Trigonal InGaAl2O6 from first principles

InGaAl2O6 was built from InAlO3 (R32; itself made from Al2O3 by substitution) by replacing 50% of the In by Ga in an ordered pattern, then rearranging the Ga and In atoms into a pattern of space group R32.

How was it computed?
VASP relaxed the cell in PBEsol, with PBE PAW potentials (O, Al, Ga_d, In_d), a 520 eV cutoff, Gaussian smearing of 0.02 eV. That geometry also served for the hybrid HSE06@PBE (GPAW) and mBJ (VASP). A copy was also relaxed with the machine-learned potential SevenNet-0.

Computing times, on virtual CPUs of a shared server
Method | k-points | One run
PBEsol (VASP) | 5×5×5 | not given
mBJ (VASP) | 5×5×5 | not given
HSE06@PBE (GPAW) | 3×3×3 | 8.2 min on 6 CPUs
SevenNet-0 | n/a | under 1 s on 1 CPU
One run is the wall time to compute the 20-atom cell from scratch, at fixed geometry with those k-points, plus any analysis of its bands, orbitals and charges, which differs between methods.

Where are the atoms?
Trigonal, R32 (No. 155, hexagonal axes), with a = 5.047 Å, c = 26.940 Å
O 9d (0, 0.2929, 0), 9e (0, 0.2709, 1/2), 18f (0.6641, 0.0041, 0.0802)
Al 6c (0, 0, 0.0506), 6c (0, 0, 0.4472)
Ga 6c (0, 0, 0.3052)
In 6c (0, 0, 0.1988)

Al has 6 O at 1.88 to 2.01 Å; In has 6 O at 2.05 to 2.21 Å; Ga has 6 O at 1.95 to 2.17 Å.

What is known of its stability?
At 0 K, SevenNet-0 finds no imaginary vibration in a supercell of 80 atoms. In PBEsol another ordering, of space group R3, lies 30 meV/atom lower.

What does the calculation predict?
Band gap (eV): PBEsol gives 2.92, HSE06@PBE gives 4.63, mBJ gives 4.83
Formation energy (eV/atom): PBEsol gives −2.398, SevenNet-0 gives −2.302
Volume per atom (Å³): PBEsol gives 9.90, SevenNet-0 gives 10.20
Bulk modulus (GPa): SevenNet-0 gives 197
Harmonic-mean electron mass (m_e): PBEsol gives 0.284, mBJ gives 0.367

In PBEsol the gap is nearly direct in this ordered cell; the valence edge is mainly O p.